Computed properties of Rb3AlF6 (I4/mmm)

Rb3AlF6 was built from Cs3TlF6 (I4/mmm) by replacing Tl by Al, then replacing Cs by Rb.

Method
HSE06: hybrid DFT (VASP), gave the structure
G0W0@HSE06: many-body GW (VASP), at the HSE06 geometry
r2SCAN: meta-GGA DFT (VASP), relaxed for itself

Computing times, on virtual CPUs of a shared Intel Xeon server
Method | k-points | One run
HSE06 (VASP) | 3×3×3 | not given
r2SCAN (VASP) | 5×5×5 | not given
rSCAN (GPAW) | 5×5×5 | 6.3 min on 2 CPUs
TASK (VASP) | 5×5×5 | not given
r2SCAN0 (VASP) | 3×3×3 | not given
G0W0@HSE06 (VASP) | 3×3×3 | not given
evGW0@PBEsol (VASP) | 3×3×3 | not given
G0W0+BSE (VASP) | 4×4×4 | not given
One run is the wall time to compute the 10-atom cell from scratch, at fixed geometry with those k-points, plus any analysis of its bands, orbitals and charges, which differs between methods. Semilocal runs correct the energies, forces and stresses of HSE06 (VASP) for a coarse k-mesh, and a single run's time leaves them out. The time of a method with +BSE in its name includes its semilocal bands and screening, but not the run whose gap it borrows.

A machine-learned potential finds that this structure, once disturbed, distorts and gains at least 68 meV per atom. The G0W0@HSE06 gap is rough, as its basis and k-mesh aren't fully converged. The HSE06 k-mesh is coarse, which can put its gap about 0.05 eV off.

Structure
The crystal is tetragonal (I4/mmm). Its primitive cell in POSCAR format:
Rb3AlF6
1.0
-3.1687 3.1687 4.6581
3.1687 -3.1687 4.6581
3.1687 3.1687 -4.6581
F Rb Al
6 3 1
Direct
0.2965 0.2965 0
0.7035 0.7035 0
0.5 0.2171 0.7171
0.5 0.7829 0.2829
0.2171 0.5 0.7171
0.7829 0.5 0.2829
0 0 0
0.75 0.25 0.5
0.25 0.75 0.5
0.5 0.5 0

Properties
Method | Band gap (eV) | Formation energy (eV/atom) | Volume per atom (Å³) | Harmonic-mean electron mass (m_e)
HSE06 | 7.57 | −3.210 | 18.71 | 0.528
G0W0@HSE06 | 9.81 | n/a | n/a | n/a
r2SCAN | 6.41 | −3.364 | 18.00 | 0.523

In HSE06 the gap is direct; the valence edge is mainly F p; the conduction edge is mainly Rb s and F s. The self-consistent evGW0@PBEsol in the program VASP gives a band gap of 9.77 eV. TASK in the program GPAW has no result, as it didn't converge within the allowed steps. Excitons were added by the Bethe-Salpeter equation (G0W0+BSE, in VASP), on PBEsol bands moved rigidly to the gap of G0W0@HSE06. In tests, such excitons' binding energies lay up to 35% above those of published calculations. The ions are held still. In a polar crystal their screening weakens the real binding, at times severalfold if it is well under 1 eV. The equation's k-mesh and limited bands can put its refractive index 5% off, or 10% near the absorption edge. Too narrow a borrowed gap puts the excitons too low by as much, and an index too high. In G0W0+BSE, the lowest direct exciton's binding energy is 1.45 eV and the mean refractive index at 589 nm is 1.40. The binding energy counts from the smallest direct gap, and that exciton is dark or weak.

Experiment
A sample of this composition has been made, with a cell that fits Fddd (Morrison et al., 2023).

Stability
At 0 K, the machine-learned potential PET-MAD-S 1.6 finds it unstable against strain.